Sr3LaSi8 (R32)

Sr3LaSi8 was built from Sr3CaSi8 (R32) by replacing Ca by La.

Method
Structure relaxed by PBE in our DFT code. Relaxed separately: the machine-learned potential SevenNet-0, r2SCAN (our DFT code) and RPBE (GPAW).

Computing times, on virtual CPUs of a shared Intel Xeon (Granite Rapids) server
Method | k-points | One run
PBE (our DFT code) | 5×5×5 | 30 s on 1 CPU
RPBE (GPAW) | 5×5×5 | not given
r2SCAN (our DFT code) | 5×5×5 | 78 s on 1 CPU
SevenNet-0 | n/a | under 1 s on 1 CPU
One run is the wall time to compute the 12-atom cell from scratch, at fixed geometry with those k-points, plus any analysis of its bands, orbitals and charges, which differs between methods.

The density of states is a broadened average over interpolated bands, and can be 20% or more from the value at the Fermi level itself.

Structure
The crystal is trigonal (R32). Its primitive cell in extended XYZ format, in Å:
12
Lattice="4.617 2.6656 3.783 -4.617 2.6656 3.783 0 -5.3313 3.783" pbc="T T T"
Si 0 0 2.349
Si -3.009 -0.916 4.905
Si 2.298 -2.148 4.905
Si 0.711 3.064 4.905
Si 0 0 9
Si 2.298 2.148 6.444
Si 0.711 -3.064 6.444
Si -3.009 0.916 6.444
La 0 0 5.675
Sr 3.473 0.683 3.783
Sr -2.328 2.666 3.783
Sr -1.145 -3.349 3.783

Properties
Property | Method and value
Formation energy (eV/atom) | PBE gives −0.383, SevenNet-0 gives −0.425, r2SCAN gives −0.437
Volume per atom (Å³) | PBE gives 23.28, SevenNet-0 gives 23.24, r2SCAN gives 23.12, RPBE gives 23.98
Density of states within 0.4 eV of E_F (states/eV per atom) | PBE gives 0.36, r2SCAN gives 0.33, RPBE gives 0.36
Highest phonon at Γ (cm⁻¹) | SevenNet-0 gives 343

It has no band gap in PBE. Local-orbital PBEsol in the program SIESTA disagrees on the highest TO phonon at Γ, giving 433 cm⁻¹.

Stability
At 0 K, local-orbital PBEsol in the program SIESTA finds no imaginary vibration at the zone centre, though SevenNet-0 finds almost no stiffness against one strain.